Hexagonal Gd6CoTe2 from first principles

The starting structure is a calculated one from the Open Quantum Materials Database.

Method
We optimised the atoms and lattice with plane-wave PBEsol in VASP, keeping the symmetry. For comparison we relaxed it with the machine-learned potential MACE-MPA-0.

Computing times, on virtual CPUs of a shared Intel Xeon server
Method | k-points | One run
PBEsol (VASP) | 5×5×8 | not given
HSE06 (VASP) | 3×3×5 | not given
MACE-MPA-0 | n/a | under 1 s on 1 CPU
PBEsol+DMFT (w2dynamics) | 8×4×4 | 6.7 min on 8 CPUs
One run is the wall time to compute the 9-atom cell from scratch, at fixed geometry with those k-points, plus any analysis of its bands, orbitals and charges, which differs between methods. DMFT's k-points and times are for primitive cells, which can have fewer atoms, and one run covers its bands and all the iterations of its loop.

PBEsol: Without U the 4f levels lie too near the Fermi level. The density of states is a broadened average over interpolated bands, and can be 20% or more from the value at the Fermi level itself. The spins were started parallel, and another order may lie lower.

Structure
data_Gd6CoTe2
_symmetry_space_group_name_H-M 'P-62m'
_symmetry_Int_Tables_number 189
_cell_length_a 8.321
_cell_length_b 8.321
_cell_length_c 3.871
_cell_angle_alpha 90
_cell_angle_beta 90
_cell_angle_gamma 120
loop_
_atom_site_label
_atom_site_fract_x
_atom_site_fract_y
_atom_site_fract_z
Co1 0 0 0
Te1 0.3333 0.6667 0.5
Gd1 0 0.4051 0
Gd2 0 0.7647 0.5

Properties
Property | PBEsol | MACE-MPA-0
Formation energy (eV/atom) | −0.732 | −0.681
Spin moment per atom (μB) | 4.95 | n/a
Volume per atom (Å³) | 25.79 | 27.06
Bulk modulus (GPa) | n/a | 59
Density of states at E_F (states/eV per atom) | 1.24 | n/a

It has no band gap in PBEsol, and the states at the Fermi level are mainly Gd f and Gd d. Dynamical mean-field theory (PBEsol+DMFT in w2dynamics; U = 7.3 eV and J = 0.88 eV on Co d; a static U of 2 eV on Te p; no 4f states) describes the paramagnet at 600 K. Such results depend on U and J, and some true Mott insulators stay metals. The paramagnet is a Fermi liquid. It has a mass enhancement of 1.1 and no large unscreened d moment.

Stability
At 0 K, MACE-MPA-0 finds a vibration that is very soft or unstable.